Relaxed structures from a DFT study of Cl on Te's site in Sb2Te3 (R-3m)

They can include metastable forms and reference structures, such as a clean host or a free molecule. Learned potentials proposed many of the starting structures, and made any amorphous part.

A periodic cell (ClSb20Te29, net moment 1 μB), relaxed in DD-RSH-CAM:
50
Lattice="10.7161 -3.7122 0 -4.2864 2.4748 -10.3073 0 14.8487 0" pbc="T T T"
Te -0.001 2.474 -10.301
Te -2.143 13.62 -10.305
Sb 2.147 1.248 -8.364
Sb 4.272 4.938 -8.378
Sb 2.184 8.642 -8.364
Sb -2.111 8.661 -8.384
Sb -0.016 12.373 -8.4
Sb 6.427 1.265 -8.254
Sb -0.004 4.942 -8.339
Sb 6.432 8.646 -8.349
Sb 4.277 12.346 -8.299
Sb -2.132 16.091 -8.306
Te 2.119 3.727 -6.662
Te 6.405 3.666 -6.668
Te 4.28 7.411 -6.661
Te 0.007 7.457 -6.668
Te -2.147 11.125 -6.672
Te 2.171 11.175 -6.687
Te -0.089 14.906 -6.676
Te 4.244 0.015 -6.604
Te -2.155 3.746 -6.613
Te 6.407 11.125 -6.63
Te 0.024 2.483 -3.686
Te 2.15 6.196 -3.659
Te 6.424 6.151 -3.651
Te 0.027 9.942 -3.651
Te 4.313 9.882 -3.655
Te 8.587 9.864 -3.704
Te 2.186 13.595 -3.712
Te 6.517 -1.297 -3.643
Te 4.259 2.433 -3.631
Te 8.578 2.484 -3.646
Sb 0.005 12.345 -2.063
Sb 8.564 -2.483 -2.011
Sb 2.152 1.26 -2.014
Sb -0.002 4.962 -1.968
Sb 4.246 4.965 -1.958
Sb 6.435 8.667 -1.977
Sb 4.285 12.362 -1.951
Sb 6.447 1.234 -1.921
Sb 8.542 4.948 -1.936
Sb 2.159 8.671 -1.945
Te 8.574 -0.011 -0.012
Te 2.124 3.699 -0.005
Te 6.422 3.709 -0.007
Te 0.001 7.423 -0.005
Te 4.295 7.425 -0.004
Te 8.593 7.436 -0.004
Te 6.432 11.134 -0.016
Cl 0.002 14.844 -0.022
